Cs2ScBiTe4 (P2/m)

This crystal was built from K2ScBiTe4 (P2/m) by replacing K by Cs.

r2SCAN: meta-GGA DFT (our DFT code), gave the structure
HSE06: hybrid DFT (VASP), relaxed for itself
PBEsol: plane-wave DFT (our DFT code), relaxed for itself
PET-MAD-S 1.6: machine-learned potential, relaxed for itself

Computing times, on virtual CPUs of a shared AMD EPYC server
Method | k-points | One run
r2SCAN (our DFT code) | 3×6×3 | 47 s on 1 CPU
PBEsol (our DFT code) | 3×6×3 | 42 s on 1 CPU
SCAN (GPAW) | 3×6×3 | not given
DD-r2SCANH (VASP) | 2×3×2 | not given
HSE06 (VASP) | 2×4×2 | not given
PET-MAD-S 1.6 | n/a | under 1 s on 1 CPU
One run is the wall time to compute the 8-atom cell from scratch, at fixed geometry with those k-points, plus any analysis of its bands, orbitals and charges, which differs between methods. One run of DD-r2SCANH (VASP) leaves out the run for its permittivity. Semilocal runs correct the energies, forces and stresses of HSE06 (VASP) for a coarse k-mesh, and a single run's time leaves them out.

Spin-orbit coupling is left out of the properties listed below, though the crystal holds Bi and Te. The HSE06 k-mesh is coarse, which can put its gap about 0.05 eV off.

Band gap (eV): r2SCAN gives 1.78, HSE06 gives 2.06, PBEsol gives 1.45
Formation energy (eV/atom): r2SCAN gives −1.105, HSE06 gives −1.058, PBEsol gives −0.927, PET-MAD-S 1.6 gives −1.119
Volume per atom (Å³): r2SCAN gives 38.96, HSE06 gives 38.63, PBEsol gives 37.21, PET-MAD-S 1.6 gives 38.78
Mean static permittivity: r2SCAN gives 19.7, PBEsol gives 19.9
Bulk modulus (GPa): PBEsol gives 30, PET-MAD-S 1.6 gives 28
Harmonic-mean electron mass (m_e): r2SCAN gives 0.731, HSE06 gives 0.266, PBEsol gives 0.630
Mean electronic permittivity: r2SCAN gives 8.22, PBEsol gives 9.67

In r2SCAN the gap is indirect; the valence edge is mainly Te p; the conduction edge is mainly Sc d.

At 0 K, r2SCAN finds no imaginary vibration at the zone centre.

The crystal is monoclinic, P2/m (No. 10), with a = 7.843 Å, b = 4.484 Å, c = 9.222 Å, β = 106.1°. Its sites are Cs 1a (0, 0, 0), 1e (1/2, 1/2, 0); Sc 1g (1/2, 0, 1/2); Te 2m (0.246, 0, 0.688), 2n (0.286, 1/2, 0.318); Bi 1f (0, 1/2, 1/2). Cs has 6 Te at 3.76 to 3.88 Å; Sc has 6 Te at 2.98 to 3.02 Å; Bi has 6 Te at 3.15 to 3.16 Å.